Relaxed structures: ZrMo2O8

A uniaxial stress strained a sheet of ZrMo2O8 in its plane, at right angles to a shortest lattice vector. Positive strain is tensile. The atoms and the rest of the lattice relaxed, so that the only stress is the imposed one.

A sheet of ZrMo2O8, relaxed in PBEsol (Quantum ESPRESSO):
11
Lattice="0 5.8864 0 -5.0977 -2.9432 0 0 0 19.9272" pbc="T T F"
O -1.699 2.943 6.501
Mo -1.699 2.943 8.186
O -0.851 1.474 8.778
O -3.396 2.943 8.778
O -0.851 4.413 8.778
Zr 0 0 9.964
O -4.247 -1.469 11.149
O -1.702 0 11.149
O -4.247 1.469 11.149
Mo -3.398 0 11.742
O -3.398 0 13.426

A sheet of ZrMo2O8, +0.8% uniaxial strain in its plane, at right angles to a shortest lattice vector, relaxed in PBEsol (Quantum ESPRESSO):
11
Lattice="0 5.8713 0 -5.1386 -2.9356 0 0 0 19.9272" pbc="T T F"
O -1.727 2.936 6.512
Mo -1.726 2.936 8.196
O -0.867 1.47 8.784
O -3.425 2.936 8.786
O -0.867 4.401 8.784
Zr 0 0 9.964
O -4.272 -1.466 11.143
O -1.713 0 11.141
O -4.272 1.466 11.143
Mo -3.413 0 11.731
O -3.411 0 13.416

A sheet of ZrMo2O8, +1.6% uniaxial strain in its plane, at right angles to a shortest lattice vector, relaxed in PBEsol (Quantum ESPRESSO):
11
Lattice="0 5.8556 0 -5.1794 -2.9278 0 0 0 19.9272" pbc="T T F"
O -1.754 2.928 6.522
Mo -1.753 2.928 8.207
O -0.884 1.466 8.791
O -3.456 2.928 8.791
O -0.884 4.389 8.791
Zr 0 0 9.964
O -4.296 -1.462 11.136
O -1.723 0 11.136
O -4.296 1.462 11.136
Mo -3.427 0 11.721
O -3.425 0 13.405

A sheet of ZrMo2O8, +3.2% uniaxial strain in its plane, at right angles to a shortest lattice vector, relaxed in PBEsol (Quantum ESPRESSO):
11
Lattice="0 5.8241 0 -5.2609 -2.912 0 0 0 19.9272" pbc="T T F"
O -1.802 2.912 6.543
Mo -1.808 2.912 8.227
O -0.922 1.458 8.808
O -3.521 2.912 8.796
O -0.922 4.366 8.808
Zr 0 0 9.964
O -4.339 -1.454 11.119
O -1.74 0 11.131
O -4.339 1.454 11.119
Mo -3.453 0 11.7
O -3.459 0 13.384

A sheet of ZrMo2O8, +3.2% uniaxial strain in its plane, at right angles to a shortest lattice vector, other dimensions held, relaxed in PBEsol (Quantum ESPRESSO):
11
Lattice="0 5.8864 0 -5.2609 -2.9432 0 0 0 19.9272" pbc="T T F"
O -1.791 2.943 6.564
Mo -1.793 2.943 8.247
O -0.912 1.48 8.819
O -3.508 2.943 8.813
O -0.912 4.407 8.819
Zr 0 0 9.964
O -4.349 -1.464 11.108
O -1.753 0 11.114
O -4.349 1.464 11.108
Mo -3.468 0 11.68
O -3.47 0 13.363
